Relaxed structures: PtTe2

In PtTe2, one Te atom in 18 was replaced by S, Cl or Sb. All runs used one cell of 27 atoms, in which the atoms and the lattice relaxed.

PtTe2 (P-3m1), relaxed in HSE06 (our DFT code):
{"group": "P-3m1", "cell": {"a": 4.038, "c": 5.395}, "sites": [["Pt", "1a", 0, 0, 0], ["Te", "2d", "1/3", "2/3", 0.751]]}

S substituting for Te in PtTe2 (P-3m1), 1 in 18, relaxed in r2SCAN (our DFT code):
{"group": "R3m", "cell": {"a": 12.053, "c": 16.713}, "sites": [["Pt", "9b", 0.1077, 0.2154, 0.8897], ["Pt", "9b", 0.1101, 0.5551, 0.8869], ["Pt", "9b", 0.1109, 0.5555, 0.2218], ["S", "3a", 0, 0, 0.8247], ["Te", "3a", 0, 0, 0.1385], ["Te", "3a", 0, 0, 0.4726], ["Te", "9b", 0.2205, 0.4411, 0.9674], ["Te", "9b", 0.2212, 0.4423, 0.6399], ["Te", "9b", 0.2221, 0.1111, 0.6373], ["Te", "18c", 0.0037, 0.3362, 0.4725]]}

S substituting for Te in PtTe2 (P-3m1), 1 in 18, relaxed in PBEsol (VASP) (doubtful: it relaxed to a cell whose proportions differ from the given one's by over 8%):
{"group": "R3m", "cell": {"a": 12.054, "c": 15.367}, "sites": [["Pt", "9b", 0.1074, 0.2148, 0.8883], ["Pt", "9b", 0.1093, 0.5547, 0.8879], ["Pt", "9b", 0.111, 0.222, 0.5551], ["S", "3a", 0, 0, 0.8183], ["Te", "3a", 0, 0, 0.1348], ["Te", "3a", 0, 0, 0.4664], ["Te", "9b", 0.2198, 0.4397, 0.9736], ["Te", "9b", 0.2214, 0.4428, 0.6447], ["Te", "9b", 0.2215, 0.1107, 0.644], ["Te", "18c", 0.0025, 0.3352, 0.4667]]}

S substituting for Te in PtTe2 (P-3m1), 1 in 18, relaxed in HSE06 (our DFT code):
{"group": "R3m", "cell": {"a": 12.012, "c": 16.453}, "sites": [["Pt", "9b", 0.1075, 0.2151, 0.2231], ["Pt", "9b", 0.1102, 0.5551, 0.2201], ["Pt", "9b", 0.1109, 0.5555, 0.5551], ["S", "3a", 0, 0, 0.1585], ["Te", "3a", 0, 0, 0.4714], ["Te", "3a", 0, 0, 0.8056], ["Te", "9b", 0.2204, 0.4408, 0.3009], ["Te", "9b", 0.221, 0.442, 0.9737], ["Te", "9b", 0.2221, 0.4443, 0.6374], ["Te", "18c", 0.0037, 0.3363, 0.8056]]}

Cl substituting for Te in PtTe2 (P-3m1), 1 in 18, relaxed in r2SCAN (our DFT code):
{"group": "R3m", "cell": {"a": 12.08, "c": 16.852}, "sites": [["Cl", "3a", 0, 0, 0.8054], ["Pt", "9b", 0.1071, 0.5536, 0.5578], ["Pt", "9b", 0.11, 0.555, 0.2217], ["Pt", "9b", 0.1111, 0.2222, 0.222], ["Te", "3a", 0, 0, 0.1381], ["Te", "3a", 0, 0, 0.4711], ["Te", "9b", 0.2201, 0.11, 0.3036], ["Te", "9b", 0.2212, 0.1106, 0.9701], ["Te", "9b", 0.2221, 0.111, 0.6364], ["Te", "18c", 0.0006, 0.3317, 0.8085]]}

Cl substituting for Te in PtTe2 (P-3m1), 1 in 18, relaxed in PBEsol (VASP) (doubtful: it relaxed to a cell whose proportions differ from the given one's by over 8%):
{"group": "R3m", "cell": {"a": 12.087, "c": 15.45}, "sites": [["Cl", "3a", 0, 0, 0.1365], ["Pt", "9b", 0.1086, 0.5543, 0.89], ["Pt", "9b", 0.1104, 0.5552, 0.2221], ["Pt", "9b", 0.1104, 0.5552, 0.5554], ["Te", "3a", 0, 0, 0.467], ["Te", "3a", 0, 0, 0.799], ["Te", "9b", 0.2207, 0.1104, 0.3089], ["Te", "9b", 0.2212, 0.1106, 0.6428], ["Te", "9b", 0.2222, 0.4443, 0.6428], ["Te", "18c", 0.0001, 0.332, 0.1353]]}

Cl substituting for Te in PtTe2 (P-3m1), 1 in 18, relaxed in HSE06 (our DFT code):
{"group": "R3m", "cell": {"a": 12.046, "c": 16.583}, "sites": [["Cl", "3a", 0, 0, 0.8063], ["Pt", "9b", 0.1072, 0.5536, 0.5577], ["Pt", "9b", 0.11, 0.555, 0.2216], ["Pt", "9b", 0.111, 0.2221, 0.2217], ["Te", "3a", 0, 0, 0.1372], ["Te", "3a", 0, 0, 0.4704], ["Te", "9b", 0.2197, 0.1099, 0.304], ["Te", "9b", 0.2214, 0.1107, 0.9704], ["Te", "9b", 0.2221, 0.4443, 0.3031], ["Te", "18c", 0.0007, 0.3319, 0.8084]]}

Sb substituting for Te in PtTe2 (P-3m1), 1 in 18, relaxed in r2SCAN (our DFT code):
{"group": "R3m", "cell": {"a": 12.159, "c": 16.352}, "sites": [["Pt", "9b", 0.1106, 0.5553, 0.8875], ["Pt", "9b", 0.1109, 0.5555, 0.5552], ["Pt", "9b", 0.1111, 0.5556, 0.2235], ["Sb", "3a", 0, 0, 0.1392], ["Te", "3a", 0, 0, 0.4744], ["Te", "3a", 0, 0, 0.8055], ["Te", "9b", 0.2193, 0.1096, 0.3023], ["Te", "9b", 0.2201, 0.11, 0.6411], ["Te", "9b", 0.2203, 0.1101, 0.9725], ["Te", "18c", 0.0003, 0.3342, 0.1391]]}

Sb substituting for Te in PtTe2 (P-3m1), 1 in 18, relaxed in PBEsol (VASP):
{"group": "R3m", "cell": {"a": 12.126, "c": 15.353}, "sites": [["Pt", "9b", 0.1105, 0.5553, 0.8882], ["Pt", "9b", 0.1107, 0.5554, 0.5552], ["Pt", "9b", 0.1109, 0.5555, 0.2229], ["Sb", "3a", 0, 0, 0.1349], ["Te", "3a", 0, 0, 0.4691], ["Te", "3a", 0, 0, 0.801], ["Te", "9b", 0.2198, 0.1099, 0.3077], ["Te", "9b", 0.22, 0.11, 0.9769], ["Te", "9b", 0.2205, 0.1103, 0.6449], ["Te", "18c", 0.0002, 0.3337, 0.1346]]}

Sb substituting for Te in PtTe2 (P-3m1), 1 in 18, relaxed in HSE06 (our DFT code):
{"group": "R3m", "cell": {"a": 12.122, "c": 16.078}, "sites": [["Pt", "9b", 0.11, 0.555, 0.8878], ["Pt", "9b", 0.1108, 0.5554, 0.5554], ["Pt", "9b", 0.111, 0.5555, 0.2232], ["Sb", "3a", 0, 0, 0.1389], ["Te", "3a", 0, 0, 0.474], ["Te", "3a", 0, 0, 0.8055], ["Te", "9b", 0.2191, 0.1096, 0.3025], ["Te", "9b", 0.2196, 0.1098, 0.6413], ["Te", "9b", 0.2203, 0.1102, 0.9727], ["Te", "18c", 0.0003, 0.3341, 0.1388]]}
